Relaxed structures: Ru2Pt2NiAl5

Films of Ru2Pt2NiAl5 with (110) faces were cut to different thicknesses. Each has the bulk's composition, and bare surfaces. Indices refer to the conventional cell of the ordered crystal (P4/mmm). The in-plane lattice was held at the bulk's, and all atoms relaxed.

Ru2Pt2NiAl5 (P4/mmm), relaxed in PBEsol:
{"group": "P4/mmm", "cell": {"a": 3.032, "c": 14.471}, "sites": [["Al", "1b", 0, 0, 0.5], ["Al", "2g", 0, 0, 0.0914], ["Al", "2g", 0, 0, 0.3061], ["Ni", "1c", 0.5, 0.5, 0], ["Pt", "2h", 0.5, 0.5, 0.1927], ["Ru", "2h", 0.5, 0.5, 0.3972]]}

The (110) surface of Ru2Pt2NiAl5 (P4/mmm), 4.3 Å film, relaxed in r2SCAN:
20
Lattice="14.4853 0 0 0 4.2975 0 0 0 15.1449" pbc="T T F"
Pt 2.75 0 6.498
Ru 5.753 0 6.518
Ru 8.732 0 6.518
Pt 11.735 0 6.498
Al 1.371 2.149 6.465
Al 13.114 2.149 6.465
Ni 0 0 6.639
Al 4.311 2.149 6.55
Al 7.243 2.149 6.607
Al 10.175 2.149 6.55
Al 7.243 0 8.538
Ni 0 2.149 8.506
Al 4.311 0 8.595
Al 10.175 0 8.595
Pt 2.75 2.149 8.647
Ru 5.753 2.149 8.627
Ru 8.732 2.149 8.627
Pt 11.735 2.149 8.647
Al 1.371 0 8.68
Al 13.114 0 8.68

The (110) surface of Ru2Pt2NiAl5 (P4/mmm), 4.3 Å film, relaxed in PBEsol:
20
Lattice="14.4707 0 0 0 4.2877 0 0 0 15.1449" pbc="T T F"
Al 1.375 2.144 6.445
Al 13.096 2.144 6.445
Pt 2.759 0 6.518
Ru 5.757 0 6.534
Ru 8.714 0 6.534
Pt 11.712 0 6.518
Al 4.319 2.144 6.516
Al 10.151 2.144 6.516
Al 7.235 2.144 6.574
Ni 0 0 6.655
Ni 0 2.144 8.49
Al 4.319 0 8.629
Al 7.235 0 8.571
Al 10.151 0 8.629
Pt 2.759 2.144 8.627
Ru 5.757 2.144 8.611
Ru 8.714 2.144 8.611
Pt 11.712 2.144 8.627
Al 1.375 0 8.7
Al 13.096 0 8.7

The (110) surface of Ru2Pt2NiAl5 (P4/mmm), 6.4 Å film, relaxed in r2SCAN:
30
Lattice="14.4853 0 0 0 4.2975 0 0 0 17.2899" pbc="T T F"
Al 1.366 2.149 6.412
Al 13.12 2.149 6.412
Ru 5.751 0 6.547
Ru 8.734 0 6.547
Al 4.357 2.149 6.48
Al 10.128 2.149 6.48
Ni 0 0 6.636
Pt 2.767 0 6.585
Pt 11.718 0 6.585
Al 7.243 2.149 6.592
Al 1.348 0 8.645
Al 4.404 0 8.645
Al 7.243 0 8.645
Al 10.081 0 8.645
Al 13.137 0 8.645
Ni 0 2.149 8.645
Pt 2.77 2.149 8.645
Ru 5.725 2.149 8.645
Ru 8.761 2.149 8.645
Pt 11.715 2.149 8.645
Ni 0 0 10.654
Pt 2.767 0 10.705
Ru 5.751 0 10.743
Ru 8.734 0 10.743
Pt 11.718 0 10.705
Al 7.243 2.149 10.698
Al 4.357 2.149 10.81
Al 10.128 2.149 10.81
Al 1.366 2.149 10.878
Al 13.12 2.149 10.878

The (110) surface of Ru2Pt2NiAl5 (P4/mmm), 6.4 Å film, relaxed in PBEsol:
30
Lattice="14.4707 0 0 0 4.2877 0 0 0 17.2899" pbc="T T F"
Al 1.367 2.144 6.408
Al 13.104 2.144 6.408
Al 4.356 2.144 6.468
Al 10.114 2.144 6.468
Ni 0 0 6.631
Pt 2.775 0 6.59
Ru 5.752 0 6.561
Ru 8.718 0 6.561
Pt 11.696 0 6.59
Al 7.235 2.144 6.584
Al 1.344 0 8.645
Al 4.388 0 8.645
Al 7.235 0 8.645
Al 10.083 0 8.645
Al 13.127 0 8.645
Ni 0 2.144 8.645
Pt 2.767 2.144 8.645
Ru 5.718 2.144 8.645
Ru 8.753 2.144 8.645
Pt 11.703 2.144 8.645
Ni 0 0 10.659
Pt 2.775 0 10.7
Ru 5.752 0 10.728
Ru 8.718 0 10.728
Pt 11.696 0 10.7
Al 7.235 2.144 10.706
Al 4.356 2.144 10.822
Al 10.114 2.144 10.822
Al 1.367 2.144 10.882
Al 13.104 2.144 10.882

The (110) surface of Ru2Pt2NiAl5 (P4/mmm), 8.6 Å film, relaxed in r2SCAN:
40
Lattice="14.4853 0 0 0 4.2975 0 0 0 19.4348" pbc="T T F"
Al 1.377 2.149 6.437
Al 13.108 2.149 6.437
Ru 5.755 0 6.505
Ru 8.731 0 6.505
Al 4.36 2.149 6.5
Al 10.125 2.149 6.5
Ni 0 0 6.592
Pt 2.763 0 6.555
Pt 11.722 0 6.555
Al 7.243 2.149 6.607
Al 1.344 0 8.593
Al 4.419 0 8.581
Al 7.243 0 8.612
Al 10.067 0 8.581
Al 13.141 0 8.593
Ni 0 2.149 8.718
Pt 2.783 2.149 8.725
Ru 5.735 2.149 8.688
Ru 8.75 2.149 8.688
Pt 11.702 2.149 8.725
Ni 0 0 10.717
Pt 2.783 0 10.71
Ru 5.735 0 10.747
Ru 8.75 0 10.747
Pt 11.702 0 10.71
Al 1.344 2.149 10.842
Al 7.243 2.149 10.822
Al 13.141 2.149 10.842
Al 4.419 2.149 10.854
Al 10.067 2.149 10.854
Al 7.243 0 12.828
Ni 0 2.149 12.843
Al 4.36 0 12.935
Al 10.125 0 12.935
Pt 2.763 2.149 12.88
Ru 5.755 2.149 12.93
Ru 8.731 2.149 12.93
Pt 11.722 2.149 12.88
Al 1.377 0 12.998
Al 13.108 0 12.998

The (110) surface of Ru2Pt2NiAl5 (P4/mmm), 8.6 Å film, relaxed in PBEsol:
40
Lattice="14.4707 0 0 0 4.2877 0 0 0 19.4348" pbc="T T F"
Al 1.377 2.144 6.425
Al 13.094 2.144 6.425
Ru 5.76 0 6.533
Ru 8.711 0 6.533
Al 4.357 2.144 6.485
Al 10.114 2.144 6.485
Ni 0 0 6.593
Pt 2.771 0 6.566
Pt 11.7 0 6.566
Al 7.235 2.144 6.597
Al 1.339 0 8.6
Al 4.401 0 8.594
Al 7.235 0 8.633
Al 10.069 0 8.594
Al 13.131 0 8.6
Ni 0 2.144 8.708
Pt 2.78 2.144 8.72
Ru 5.728 2.144 8.69
Ru 8.742 2.144 8.69
Pt 11.691 2.144 8.72
Ni 0 0 10.727
Pt 2.78 0 10.715
Ru 5.728 0 10.745
Ru 8.742 0 10.745
Pt 11.691 0 10.715
Al 1.339 2.144 10.834
Al 4.401 2.144 10.841
Al 7.235 2.144 10.801
Al 10.069 2.144 10.841
Al 13.131 2.144 10.834
Al 7.235 0 12.838
Ni 0 2.144 12.842
Al 4.357 0 12.95
Al 10.114 0 12.95
Pt 2.771 2.144 12.868
Ru 5.76 2.144 12.902
Ru 8.711 2.144 12.902
Pt 11.7 2.144 12.868
Al 1.377 0 13.009
Al 13.094 0 13.009
